Relaxed structures: PbSnSe2

One point defect at a time was put into PbSnSe2: Se vacancy; Se-on-Sn antisite; Pb-on-Sn antisite. The perfect cell has 28 atoms. Its lattice was held, and the atoms relaxed.

A neutral Se vacancy in PbSnSe2 (R-3m), 28-atom cell, relaxed in PBEsol:
{"group": "R3", "cell": {"a": 11.267, "c": 20.885}, "sites": [["Pb", "3a", 0, 0, 0.5005], ["Pb", "9b", 0.0506, 0.2387, 0.1664], ["Pb", "9b", 0.1512, 0.7089, 0.4975], ["Se", "3a", 0, 0, 0.253], ["Se", "9b", 0.0392, 0.238, 0.9212], ["Se", "9b", 0.0511, 0.2409, 0.4144], ["Se", "9b", 0.1361, 0.7081, 0.2514], ["Se", "9b", 0.143, 0.7164, 0.7471], ["Sn", "3a", 0, 0, 0.0011], ["Sn", "9b", 0.0431, 0.2326, 0.6674], ["Sn", "9b", 0.1427, 0.7147, 0.0006]]}

A neutral Se-on-Sn antisite in PbSnSe2 (R-3m), 28-atom cell, relaxed in PBEsol:
28
Lattice="-2.1293 6.1467 -6.9617 4.2586 4.9174 6.9617 6.3879 -1.2293 -6.9617" pbc="T T T"
Se 4.288 4.897 -8.664
Sn 4.275 2.52 -6.99
Sn 6.348 6.16 -6.989
Sn 2.071 6.174 -6.885
Se 8.268 9.622 -6.503
Se 4.31 -0.153 -5.486
Se 6.388 3.741 -5.353
Se 2.169 3.674 -5.305
Se 4.313 7.41 -5.286
Se 8.443 7.513 -5.292
Se 0.207 7.495 -5.189
Pb 6.388 1.208 -3.557
Pb 4.23 4.917 -3.476
Pb 0.029 4.928 -3.44
Pb 8.511 4.865 -3.406
Pb 2.145 8.655 -3.44
Pb 2.057 1.212 -3.345
Pb 6.236 8.654 -3.31
Se 8.335 2.454 -1.88
Se 4.235 2.458 -1.762
Se 0.025 2.438 -1.715
Se 2.15 6.18 -1.694
Se 6.363 6.194 -1.699
Se 4.24 9.931 -1.525
Sn 6.342 3.612 -0.033
Sn 2.164 3.658 0.037
Sn 4.274 7.374 0.002
Se 4.256 4.969 1.65

A neutral Pb-on-Sn antisite in PbSnSe2 (R-3m), 28-atom cell, relaxed in PBEsol:
{"group": "R-3", "cell": {"a": 11.267, "c": 20.885}, "sites": [["Pb", "3a", 0, 0, 0], ["Pb", "3b", 0, 0, 0.5], ["Pb", "18f", 0.0494, 0.2379, 0.1661], ["Se", "6c", 0, 0, 0.2529], ["Se", "18f", 0.0471, 0.2378, 0.414], ["Se", "18f", 0.0495, 0.2428, 0.9186], ["Sn", "18f", 0.0466, 0.2373, 0.6667]]}
